Relaxed structures: TiCoCu2

In TiCoCu2, every Co atom was replaced by Al or Mo. Each began in the structure of TiCoCu2, and the atoms and the lattice relaxed within its symmetry.

TiCoCu2 (P4mm), relaxed in LDA (VASP):
{"group": "P4mm", "cell": {"a": 3.011, "c": 5.176}, "sites": [["Co", "1a", 0, 0, 0.3822], ["Cu", "1a", 0, 0, 0.894], ["Cu", "1b", 0.5, 0.5, 0.1186], ["Ti", "1b", 0.5, 0.5, 0.6052]]}

TiCoCu2 (P4mm), relaxed in optB88-vdW (SIESTA):
{"group": "P4mm", "cell": {"a": 3.073, "c": 5.327}, "sites": [["Co", "1a", 0, 0, 0.3853], ["Cu", "1a", 0, 0, 0.8929], ["Cu", "1b", 0.5, 0.5, 0.1182], ["Ti", "1b", 0.5, 0.5, 0.6036]]}

TiAlCu2 (P4mm), relaxed in LDA (VASP):
{"group": "P4mm", "cell": {"a": 2.86, "c": 6.365}, "sites": [["Al", "1a", 0, 0, 0.3472], ["Cu", "1a", 0, 0, 0.8983], ["Cu", "1b", 0.5, 0.5, 0.1148], ["Ti", "1b", 0.5, 0.5, 0.6397]]}

TiAlCu2 (P4mm), relaxed in optB88-vdW (SIESTA):
{"group": "P4mm", "cell": {"a": 2.906, "c": 6.595}, "sites": [["Al", "1a", 0, 0, 0.3498], ["Cu", "1a", 0, 0, 0.8966], ["Cu", "1b", 0.5, 0.5, 0.115], ["Ti", "1b", 0.5, 0.5, 0.6386]]}

TiMoCu2 (P4mm), unstable to distortion according to a learned potential, relaxed in LDA (VASP):
{"group": "P4mm", "cell": {"a": 3.119, "c": 5.464}, "sites": [["Cu", "1a", 0, 0, 0.8909], ["Cu", "1b", 0.5, 0.5, 0.1115], ["Mo", "1a", 0, 0, 0.3675], ["Ti", "1b", 0.5, 0.5, 0.63]]}

TiMoCu2 (P4mm), unstable to distortion according to a learned potential, relaxed in optB88-vdW (SIESTA):
{"group": "P4mm", "cell": {"a": 3.174, "c": 5.609}, "sites": [["Cu", "1a", 0, 0, 0.8911], ["Cu", "1b", 0.5, 0.5, 0.1122], ["Mo", "1a", 0, 0, 0.3686], ["Ti", "1b", 0.5, 0.5, 0.628]]}

TiAlCu2 (P4mm), held on the lattice of TiCoCu2, relaxed in LDA (VASP):
{"group": "P4mm", "cell": {"a": 3.011, "c": 5.176}, "sites": [["Al", "1a", 0, 0, 0.351], ["Cu", "1a", 0, 0, 0.8872], ["Cu", "1b", 0.5, 0.5, 0.1214], ["Ti", "1b", 0.5, 0.5, 0.6405]]}

TiAlCu2 (P4mm), held on the lattice of TiCoCu2, relaxed in optB88-vdW (SIESTA):
{"group": "P4mm", "cell": {"a": 3.073, "c": 5.327}, "sites": [["Al", "1a", 0, 0, 0.3528], ["Cu", "1a", 0, 0, 0.8865], ["Cu", "1b", 0.5, 0.5, 0.1199], ["Ti", "1b", 0.5, 0.5, 0.6408]]}
